Al6As5Sb (Cm)

This crystal was derived from Ga6As5Sb (Cm; itself made from GaAs by substitution) by replacing Ga by Al.

How was it computed?
VASP relaxed the cell in PBEsol, with PBE PAW potentials (Al, As, Sb), a 450 eV cutoff, Gaussian smearing of 0.02 eV. That geometry also served for the hybrid HSEsol (VASP). A copy was also relaxed with the machine-learned potential PET-OMat-S.

Computing times, on virtual CPUs of a shared server
Method | k-points | One run
PBEsol (VASP) | 6×4×6 | 3.1 min on 2 CPUs
HSEsol (VASP) | 3×2×3 | 6.4 min on 2 CPUs
PET-OMat-S | n/a | under 1 s on 1 CPU
One run is the wall time to compute the 12-atom cell from scratch, at fixed geometry with those k-points, plus any analysis of its bands, orbitals and charges, which differs between methods.

Where are the atoms?
The crystal is monoclinic (Cm). Its primitive cell in POSCAR format:
Al6As5Sb
1.0
0 -4.0676 0
0.0004 0 6.6795
-10.5577 2.0338 -0.0006
Al As Sb
6 5 1
Direct
0.5486 0.9935 0.0971
0.4435 0.4972 0.8871
0.8887 0.9972 0.7774
0.7789 0.4965 0.5578
0.2289 0.9929 0.4578
0.1113 0.5243 0.2226
0.5534 0.6268 0.1067
0.4407 0.1258 0.8813
0.8893 0.6242 0.7785
0.7801 0.1245 0.5602
0.2246 0.6233 0.4492
0.1121 0.1298 0.2242

What does the calculation predict?
Property | Method and value
Band gap (eV) | PBEsol gives 0.97, HSEsol gives 1.77
Formation energy (eV/atom) | PBEsol gives −0.359, PET-OMat-S gives −0.405
Volume per atom (Å³) | PBEsol gives 23.90, PET-OMat-S gives 24.57
Bulk modulus (GPa) | PET-OMat-S gives 65
Harmonic-mean electron mass (m_e) | PBEsol gives 0.141
Harmonic-mean hole mass (m_e) | PBEsol gives 0.27

In PBEsol the gap is direct; the valence edge is mainly Sb p and As p; the conduction edge is mainly As s and Al s.

What is known of its stability?
At 0 K, PET-OMat-S finds no imaginary vibration in a supercell of 48 atoms.